Relaxed structures: InS

Hydrostatic pressure was applied to InS. The atoms and the lattice relaxed at each pressure.

InS (Pnnm), relaxed in PBE (SIESTA):
{"group": "Pnnm", "cell": {"a": 4.567, "b": 10.869, "c": 4.029}, "sites": [["In", "4g", 0.1197, 0.1205, 0], ["S", "4g", 0.0225, 0.6514, 0]]}

InS (Pnnm), at 1 GPa, relaxed in PBEsol (VASP):
{"group": "Pnnm", "cell": {"a": 4.236, "b": 10.706, "c": 3.938}, "sites": [["In", "4g", 0.1139, 0.1206, 0], ["S", "4g", 0.0017, 0.351, 0]]}

InS (Pnnm), at 1 GPa, relaxed in PBE (SIESTA):
{"group": "Pnnm", "cell": {"a": 4.367, "b": 10.913, "c": 4.013}, "sites": [["In", "4g", 0.1139, 0.1208, 0], ["S", "4g", 0.0054, 0.6497, 0]]}

InS (Pnnm), at 2 GPa, relaxed in PBEsol (VASP):
{"group": "Pnnm", "cell": {"a": 4.126, "b": 10.735, "c": 3.925}, "sites": [["In", "4g", 0.1049, 0.1212, 0], ["S", "4g", 0.0095, 0.3519, 0]]}

InS (Pnnm), at 2 GPa, relaxed in PBE (SIESTA):
{"group": "Pnnm", "cell": {"a": 4.249, "b": 10.928, "c": 3.995}, "sites": [["In", "4g", 0.1076, 0.1212, 0], ["S", "4g", 0.0044, 0.3513, 0]]}

InS (Pnnm), at 3 GPa, relaxed in PBEsol (VASP):
{"group": "Pnnm", "cell": {"a": 4.046, "b": 10.753, "c": 3.91}, "sites": [["In", "4g", 0.0958, 0.1218, 0], ["S", "4g", 0.0145, 0.3527, 0]]}

InS (Pnnm), at 3 GPa, relaxed in PBE (SIESTA):
{"group": "Pnnm", "cell": {"a": 4.157, "b": 10.943, "c": 3.977}, "sites": [["In", "4g", 0.0994, 0.1216, 0], ["S", "4g", 0.0108, 0.352, 0]]}
